Computed properties of TiAsTe4 (P2/m)

This crystal was modelled from TiAsS4 (P2/m) by replacing S by Te.

r2SCAN+D3(BJ): meta-GGA DFT (VASP), gave the structure
HSE06+D3(BJ): hybrid DFT (VASP), at the r2SCAN+D3(BJ) geometry
rev-vdW-DF2: plane-wave DFT (VASP), relaxed for itself
rVV10: plane-wave DFT (Quantum ESPRESSO), at the r2SCAN+D3(BJ) geometry

Computing times, on virtual CPUs of a shared Intel Xeon server
Method | k-points | One run
r2SCAN+D3(BJ) (VASP) | 6×11×7 | not given
rev-vdW-DF2 (VASP) | 6×11×7 | not given
rVV10 (Quantum ESPRESSO) | 6×11×7 | 3.9 min on 8 CPUs
r2SCAN (VASP) | 6×11×7 | not given
HSE06+D3(BJ) (VASP) | 6×10×6 | not given
PBEsol+DMFT (w2dynamics) | 10×6×6 | not given
One run is the wall time to compute the 6-atom cell from scratch, at fixed geometry with those k-points, plus any analysis of its bands, orbitals and charges, which differs between methods. HSE06+D3(BJ) (VASP) takes its exact exchange from every second k-point along each axis. DMFT's k-points and times are for primitive cells, which can have fewer atoms, and one run covers its bands and all the iterations of its loop.

Optical values are for the mean permittivity over polarisations, from direct transitions, broadened by 0.1 eV or more, and lack excitons, local fields and phonons. They have a k-mesh of their own (10×18×12), which can leave them a few per cent off. Free electrons have Gaussian fillings of 0.2 eV here, and an assumed damping of 0.1 eV. In tests on known metals, the reflectance of orange or red light was typically 5 points off, but up to 30 in coloured ones such as copper and gold. In tests on known crystals, the index and extinction at 193 nm were typically 0.1 off, and at times 0.6. HSE06+D3(BJ) tends to make a metal's bands too wide and its moments too large, so a GGA is often nearer to measurement. The density of states is a broadened average over interpolated bands, and can be 20% or more from the value at the Fermi level itself. A review of the runs doubts the density of states from rev-vdW-DF2 (VASP), as the k-mesh, or the interpolation on it, may be too coarse.

data_TiAsTe4
_symmetry_space_group_name_H-M 'P2/m'
_symmetry_Int_Tables_number 10
_cell_length_a 6.349
_cell_length_b 3.757
_cell_length_c 7.111
_cell_angle_alpha 90
_cell_angle_beta 90.77
_cell_angle_gamma 90
loop_
_atom_site_label
_atom_site_fract_x
_atom_site_fract_y
_atom_site_fract_z
Te1 0.2585 0 0.3142
Te2 0.744 0.5 0.167
Ti1 0 0 0
As1 0 0.5 0.5

Property | r2SCAN+D3(BJ) | HSE06+D3(BJ) | rev-vdW-DF2 | rVV10
Formation energy (eV/atom) | −0.353 | n/a | −0.306 | n/a
Volume per atom (Å³) | 28.27 | n/a | 28.13 | n/a
Reflectance at 589 nm (%) | 38.6 | n/a | 42.9 | n/a
Refractive index at 589 nm | 2.98 | n/a | 3.37 | n/a
Extinction coefficient at 193 nm | 1.14 | n/a | 1.27 | n/a
Density of states at E_F (states/eV per atom) | 0.44 | 0.33 | 0.49 | 0.51

It has no band gap in r2SCAN+D3(BJ), and the states at the Fermi level are mainly Te p. It has none in HSE06+D3(BJ) either. Dynamical mean-field theory (PBEsol+DMFT in w2dynamics; U = 3.7 eV and J = 0.57 eV on Ti d; a static U of 2 eV on As p and 2 eV on Te p) describes the paramagnet at 600 K. Such results depend on U and J, and some true Mott insulators stay metals. The paramagnet is a Fermi liquid. It has a mass enhancement of 1.0 and no large unscreened d moment.